Relaxed structures: ZnInGaSe3Te

A uniaxial stress strained ZnInGaSe3Te along [100]. Positive strain is tensile. Indices refer to the conventional cell of the ordered crystal (P1). On the tetragonal axes of the simpler crystal in which Se and Te aren't told apart, [100] is of the type <100>. The atoms and the rest of the lattice relaxed, so that the only stress is the imposed one.

ZnInGaSe3Te (P1), relaxed in HSE06 (VASP):
7
Lattice="5.8877 -0.0058 0.01 -0.1408 5.8828 0.0144 -2.7845 -2.8637 5.6302" pbc="T T T"
In 2.788 3.026 0.03
Se 1.316 4.57 1.532
Te 4.325 1.386 1.656
Ga -0.024 3.089 2.907
Se -1.438 -1.403 4.139
Se 1.505 1.663 4.147
Zn 3.095 -2.863 5.637

ZnInGaSe3Te (P1), relaxed in PBEsol (VASP):
7
Lattice="5.795 -0.0055 0.0012 -0.1383 5.7966 0.0066 -2.7492 -2.8294 5.5918" pbc="T T T"
In 2.741 2.988 0.022
Se 1.326 4.562 1.548
Te 4.227 1.312 1.656
Ga -0.027 3.042 2.877
Se -1.48 -1.366 4.082
Se 1.528 1.6 4.077
Zn 3.041 -2.833 5.592

ZnInGaSe3Te (P1), -2.4% uniaxial strain along [100], relaxed in HSE06 (VASP):
7
Lattice="5.7474 -0.0027 0.0038 -0.1345 5.9177 0.0199 -2.7253 -2.8771 5.6845" pbc="T T T"
Zn -0.002 0.009 0.015
Se 1.306 4.593 1.552
Te 4.209 1.398 1.669
Ga -0.027 3.114 2.937
Se -1.435 -1.406 4.172
Se 1.484 1.681 4.194
In -0.006 0.163 5.694

ZnInGaSe3Te (P1), -2.4% uniaxial strain along [100], relaxed in PBEsol (VASP):
7
Lattice="5.6577 0.0001 -0.005 -0.1296 5.8309 0.0129 -2.6928 -2.843 5.6493" pbc="T T T"
Zn 0.001 0.006 0.014
In 2.676 3.003 0.004
Se 1.318 4.583 1.569
Te 4.115 1.325 1.669
Ga -0.029 3.066 2.908
Se -1.477 -1.368 4.118
Se 1.507 1.619 4.129

ZnInGaSe3Te (P1), -2.4% uniaxial strain along [100], relaxed in r2SCAN (VASP):
7
Lattice="5.7239 0.0019 -0.0033 -0.1292 5.91 0.0152 -2.7235 -2.8803 5.6919" pbc="T T T"
Zn 0.004 0.007 0.014
Se 1.302 4.601 1.557
Te 4.196 1.386 1.658
Ga -0.029 3.109 2.934
Se -1.455 -1.413 4.175
Se 1.487 1.677 4.192
In -0.016 0.162 5.694

ZnInGaSe3Te (P1), -1.2% uniaxial strain along [100], relaxed in HSE06 (VASP):
7
Lattice="5.8181 -0.0041 0.0068 -0.1376 5.9007 0.0171 -2.7553 -2.8707 5.6579" pbc="T T T"
Zn 5.813 0.004 0.013
In 2.754 3.033 0.02
Se 1.311 4.582 1.542
Te 4.267 1.392 1.663
Ga -0.025 3.102 2.923
Se -1.436 -1.404 4.156
Se 1.495 1.672 4.171

ZnInGaSe3Te (P1), -1.2% uniaxial strain along [100], relaxed in PBEsol (VASP):
7
Lattice="5.7273 -0.0026 -0.002 -0.1339 5.8124 0.0094 -2.7215 -2.836 5.6201" pbc="T T T"
Zn -0.002 0.004 0.006
In 2.709 2.995 0.013
Se 1.322 4.572 1.558
Te 4.172 1.318 1.662
Ga -0.028 3.053 2.892
Se -1.479 -1.367 4.1
Se 1.517 1.608 4.102

ZnInGaSe3Te (P1), -1.2% uniaxial strain along [100], relaxed in r2SCAN (VASP):
7
Lattice="5.7942 -0.0001 -0.0009 -0.133 5.8908 0.0122 -2.7534 -2.8728 5.6632" pbc="T T T"
Zn 0.001 0.006 0.005
In 2.742 3.034 0.012
Se 1.306 4.589 1.547
Te 4.253 1.378 1.651
Ga -0.029 3.095 2.919
Se -1.457 -1.411 4.157
Se 1.498 1.666 4.166

ZnInGaSe3Te (P1), +1.2% uniaxial strain along [100], relaxed in HSE06 (VASP):
7
Lattice="5.9594 -0.0069 0.0136 -0.1435 5.864 0.0116 -2.8148 -2.8567 5.6011" pbc="T T T"
In 2.823 3.018 0.041
Se 1.321 4.558 1.52
Te 4.385 1.379 1.65
Ga -0.022 3.077 2.892
Se -1.439 -1.4 4.122
Se 1.516 1.654 4.122
Zn 2.991 3.005 5.614

ZnInGaSe3Te (P1), +1.2% uniaxial strain along [100], relaxed in PBEsol (VASP):
7
Lattice="5.8664 -0.0084 0.005 -0.1428 5.781 0.0042 -2.7781 -2.8225 5.5625" pbc="T T T"
In 2.775 2.981 0.032
Se 1.329 4.552 1.536
Te 4.286 1.306 1.65
Ga -0.025 3.031 2.862
Se -1.48 -1.366 4.064
Se 1.539 1.592 4.052
Zn 2.937 2.95 5.564

ZnInGaSe3Te (P1), +1.2% uniaxial strain along [100], relaxed in r2SCAN (VASP):
7
Lattice="5.935 -0.0051 0.0065 -0.1411 5.8567 0.0077 -2.8109 -2.8578 5.6074" pbc="T T T"
In 2.809 3.019 0.032
Se 1.316 4.567 1.525
Te 4.37 1.367 1.639
Ga -0.025 3.073 2.89
Se -1.459 -1.408 4.124
Se 1.521 1.649 4.118
Zn 2.976 2.996 5.612

ZnInGaSe3Te (P1), +2.4% uniaxial strain along [100], relaxed in HSE06 (VASP):
7
Lattice="6.0301 -0.008 0.0174 -0.1462 5.8507 0.0096 -2.8444 -2.8514 5.5765" pbc="T T T"
In 2.858 3.012 0.052
Se 1.326 4.548 1.509
Te 4.445 1.376 1.645
Ga -0.021 3.067 2.879
Se -1.44 -1.4 4.109
Se 1.527 1.648 4.104
Zn 3.026 2.995 5.582

ZnInGaSe3Te (P1), +2.4% uniaxial strain along [100], relaxed in PBEsol (VASP):
7
Lattice="5.936 -0.011 0.0094 -0.1469 5.7671 0.0019 -2.8058 -2.8166 5.5347" pbc="T T T"
In 2.809 2.975 0.042
Se 1.332 4.542 1.525
Te 4.344 1.3 1.645
Ga -0.023 3.021 2.848
Se -1.479 -1.365 4.048
Se 1.55 1.586 4.03
Zn 2.972 2.938 5.531

ZnInGaSe3Te (P1), +2.4% uniaxial strain along [100], relaxed in r2SCAN (VASP):
7
Lattice="6.0054 -0.0072 0.0094 -0.1447 5.8435 0.0042 -2.8406 -2.8536 5.5767" pbc="T T T"
In 2.842 3.013 0.041
Se 1.322 4.559 1.514
Te 4.43 1.362 1.63
Ga -0.025 3.065 2.873
Se -1.463 -1.408 4.105
Se 1.529 1.642 4.092
Zn 3.013 2.979 5.572

ZnInGaSe3Te (P1), +2.4% uniaxial strain along [100], other dimensions held, relaxed in HSE06 (VASP):
7
Lattice="6.0301 -0.007 0.0107 -0.1451 5.8844 0.0142 -2.8513 -2.8641 5.6296" pbc="T T T"
In 2.857 3.029 0.046
Se 1.319 4.56 1.516
Te 4.45 1.395 1.648
Ga -0.025 3.088 2.908
Se -1.438 -1.413 4.153
Se 1.515 1.672 4.155
Zn 3.023 3.021 5.637

ZnInGaSe3Te (P1), +2.4% uniaxial strain along [100], other dimensions held, relaxed in PBEsol (VASP):
7
Lattice="5.936 -0.0059 0.0012 -0.1419 5.8013 0.0068 -2.816 -2.8313 5.5881" pbc="T T T"
In 2.81 2.993 0.036
Se 1.328 4.555 1.531
Te 4.351 1.323 1.648
Ga -0.026 3.042 2.876
Se -1.48 -1.378 4.093
Se 1.539 1.61 4.081
Zn 2.968 2.967 5.583

ZnInGaSe3Te (P1), +2.4% uniaxial strain along [100], other dimensions held, relaxed in r2SCAN (VASP):
7
Lattice="6.0054 -0.0025 0.0024 -0.1401 5.8746 0.0117 -2.8495 -2.8641 5.6338" pbc="T T T"
In 2.844 3.03 0.035
Se 1.317 4.569 1.522
Te 4.434 1.383 1.637
Ga -0.027 3.082 2.905
Se 1.521 1.667 4.149
Se -1.46 -1.419 4.152
Zn 3.149 -2.86 5.623
